Relaxed structures: La2O3

A uniaxial stress strained La2O3 along [1-100]. Positive strain is tensile. The atoms and the rest of the lattice relaxed, so that the only stress is the imposed one.

La2O3 (P-3m1), -1.5% uniaxial strain along [1-100], relaxed in PBEsol (VASP):
{"group": "C2/m", "cell": {"a": 6.662, "b": 3.94, "c": 6.062, "beta": 90.59}, "sites": [["La", "4i", 0.1704, 0.5, 0.7544], ["O", "2a", 0, 0, 0], ["O", "4i", 0.1679, 0.5, 0.3545]]}

La2O3 (P-3m1), -0.75% uniaxial strain along [1-100], relaxed in PBEsol (VASP):
{"group": "C2/m", "cell": {"a": 6.712, "b": 3.922, "c": 6.048, "beta": 90.31}, "sites": [["La", "4i", 0.1686, 0.5, 0.7546], ["O", "2a", 0, 0, 0], ["O", "4i", 0.1672, 0.5, 0.3542]]}

La2O3 (P-3m1), +0.75% uniaxial strain along [1-100], relaxed in PBEsol (VASP):
{"group": "C2/m", "cell": {"a": 6.814, "b": 3.887, "c": 6.025, "beta": 90.32}, "sites": [["La", "4i", 0.1647, 0.5, 0.2453], ["O", "2a", 0, 0, 0], ["O", "4i", 0.1662, 0.5, 0.6463]]}

La2O3 (P-3m1), +1.5% uniaxial strain along [1-100], relaxed in PBEsol (VASP):
{"group": "C2/m", "cell": {"a": 6.865, "b": 3.87, "c": 6.016, "beta": 90.64}, "sites": [["La", "4i", 0.1628, 0.5, 0.2453], ["O", "2a", 0, 0, 0], ["O", "4i", 0.1657, 0.5, 0.6466]]}

La2O3 (P-3m1), +1.5% uniaxial strain along [1-100], other dimensions held, relaxed in PBEsol (VASP):
{"group": "C2/m", "cell": {"a": 6.864, "b": 3.905, "c": 6.036, "beta": 90.0}, "sites": [["La", "4i", 0.1649, 0.5, 0.754], ["O", "2a", 0, 0, 0], ["O", "4i", 0.166, 0.5, 0.3535]]}
